Relaxed structures: NbO2

Biaxial strain was applied to NbO2 in the (001) plane. Positive strain is tensile. The atoms and the rest of the lattice relaxed, so that the only stress is the imposed one.

NbO2 (Pbca), relaxed in PBE (Quantum ESPRESSO):
{"group": "Pbca", "cell": {"a": 5.013, "b": 5.316, "c": 9.868}, "sites": [["Nb", "8c", 0.0532, 0.1445, 0.1432], ["O", "8c", 0.1776, 0.6553, 0.5314], ["O", "8c", 0.2431, 0.601, 0.7868]]}

NbO2 (Pbca), -2% biaxial strain in the (001) plane, relaxed in PBE (Quantum ESPRESSO):
{"group": "Pbca", "cell": {"a": 4.912, "b": 5.21, "c": 10.046}, "sites": [["Nb", "8c", 0.0559, 0.1439, 0.1423], ["O", "8c", 0.1759, 0.6594, 0.5307], ["O", "8c", 0.2418, 0.6031, 0.7861]]}

NbO2 (Pbca), -1% biaxial strain in the (001) plane, relaxed in PBE (Quantum ESPRESSO):
{"group": "Pbca", "cell": {"a": 4.962, "b": 5.263, "c": 9.946}, "sites": [["Nb", "8c", 0.0546, 0.1446, 0.1429], ["O", "8c", 0.1774, 0.6567, 0.5311], ["O", "8c", 0.2423, 0.6013, 0.7867]]}

NbO2 (Pbca), +1% biaxial strain in the (001) plane, relaxed in PBE (Quantum ESPRESSO):
{"group": "Pbca", "cell": {"a": 5.062, "b": 5.37, "c": 9.795}, "sites": [["Nb", "8c", 0.0519, 0.1444, 0.1434], ["O", "8c", 0.1767, 0.6546, 0.5319], ["O", "8c", 0.2436, 0.5999, 0.7868]]}

NbO2 (Pbca), +2% biaxial strain in the (001) plane, relaxed in PBE (Quantum ESPRESSO):
{"group": "Pbca", "cell": {"a": 5.113, "b": 5.423, "c": 9.723}, "sites": [["Nb", "8c", 0.0514, 0.1444, 0.1435], ["O", "8c", 0.1768, 0.6531, 0.5318], ["O", "8c", 0.2445, 0.5997, 0.7865]]}

NbO2 (Pbca), +2% biaxial strain in the (001) plane, other dimensions held, relaxed in PBE (Quantum ESPRESSO):
{"group": "Pbca", "cell": {"a": 5.113, "b": 5.423, "c": 9.867}, "sites": [["Nb", "8c", 0.052, 0.1434, 0.1429], ["O", "8c", 0.1764, 0.6528, 0.532], ["O", "8c", 0.2445, 0.6009, 0.7852]]}
